Relaxed structures: PdNiGeSi

The amount of Sn in PdNiGeSi was varied, by putting it in place of one Ge atom in cells of 32 and 16 atoms. In each cell the atoms and the lattice relaxed.

Sn substituting for Ge in PdNiGeSi (Pmm2), 12.5% Sn, relaxed in PBEsol (VASP):
{"group": "I4mm", "cell": {"a": 9.343, "c": 9.995}, "sites": [["Ge", "2a", 0, 0, 0.583], ["Ge", "4b", 0, 0.5, 0.0811], ["Ge", "8c", 0.2495, 0.2495, 0.5826], ["Ni", "8d", 0, 0.2516, 0.6657], ["Ni", "8d", 0, 0.2592, 0.1684], ["Pd", "2a", 0, 0, 0.3371], ["Pd", "2a", 0, 0, 0.824], ["Pd", "4b", 0, 0.5, 0.3293], ["Pd", "8c", 0.2497, 0.2497, 0.3295], ["Si", "8d", 0, 0.2512, 0.4228], ["Si", "8d", 0, 0.2527, 0.9191], ["Sn", "2a", 0, 0, 0.0828]]}

Sn substituting for Ge in PdNiGeSi (Pmm2), 12.5% Sn, relaxed in PBE (CP2K):
{"group": "I4mm", "cell": {"a": 9.505, "c": 10.178}, "sites": [["Ge", "2a", 0, 0, 0.4163], ["Ge", "4b", 0, 0.5, 0.4186], ["Ge", "8c", 0.2494, 0.2494, 0.4168], ["Ni", "8d", 0, 0.2517, 0.3356], ["Ni", "8d", 0, 0.2602, 0.8326], ["Pd", "2a", 0, 0, 0.1753], ["Pd", "2a", 0, 0, 0.6611], ["Pd", "4b", 0, 0.5, 0.1695], ["Pd", "8c", 0.2498, 0.2498, 0.6691], ["Si", "8d", 0, 0.2513, 0.5779], ["Si", "8d", 0, 0.2527, 0.0818], ["Sn", "2a", 0, 0, 0.9164]]}

Sn substituting for Ge in PdNiGeSi (Pmm2), 25% Sn, relaxed in PBEsol (VASP):
{"group": "I4mm", "cell": {"a": 6.636, "c": 10.069}, "sites": [["Ge", "2a", 0, 0, 0.5811], ["Ge", "4b", 0, 0.5, 0.0832], ["Ni", "8c", 0.2407, 0.2407, 0.6675], ["Pd", "2a", 0, 0, 0.3355], ["Pd", "2a", 0, 0, 0.8263], ["Pd", "4b", 0, 0.5, 0.33], ["Si", "8c", 0.2489, 0.2489, 0.4194], ["Sn", "2a", 0, 0, 0.0831]]}

Sn substituting for Ge in PdNiGeSi (Pmm2), 25% Sn, relaxed in MS2 (GPAW):
{"group": "I4mm", "cell": {"a": 6.642, "c": 10.038}, "sites": [["Ge", "2a", 0, 0, 0.4188], ["Ge", "4b", 0, 0.5, 0.4171], ["Ni", "8c", 0.2415, 0.2415, 0.3324], ["Pd", "2a", 0, 0, 0.1745], ["Pd", "2a", 0, 0, 0.6649], ["Pd", "4b", 0, 0.5, 0.1708], ["Si", "8c", 0.2489, 0.2489, 0.5798], ["Sn", "2a", 0, 0, 0.9172]]}

Sn substituting for Ge in PdNiGeSi (Pmm2), 25% Sn, relaxed in PBE (CP2K):
{"group": "I4mm", "cell": {"a": 6.76, "c": 10.243}, "sites": [["Ge", "2a", 0, 0, 0.4185], ["Ge", "4b", 0, 0.5, 0.4163], ["Ni", "8c", 0.2397, 0.2397, 0.3334], ["Pd", "2a", 0, 0, 0.173], ["Pd", "2a", 0, 0, 0.6628], ["Pd", "4b", 0, 0.5, 0.1687], ["Si", "8c", 0.249, 0.249, 0.5815], ["Sn", "2a", 0, 0, 0.9161]]}
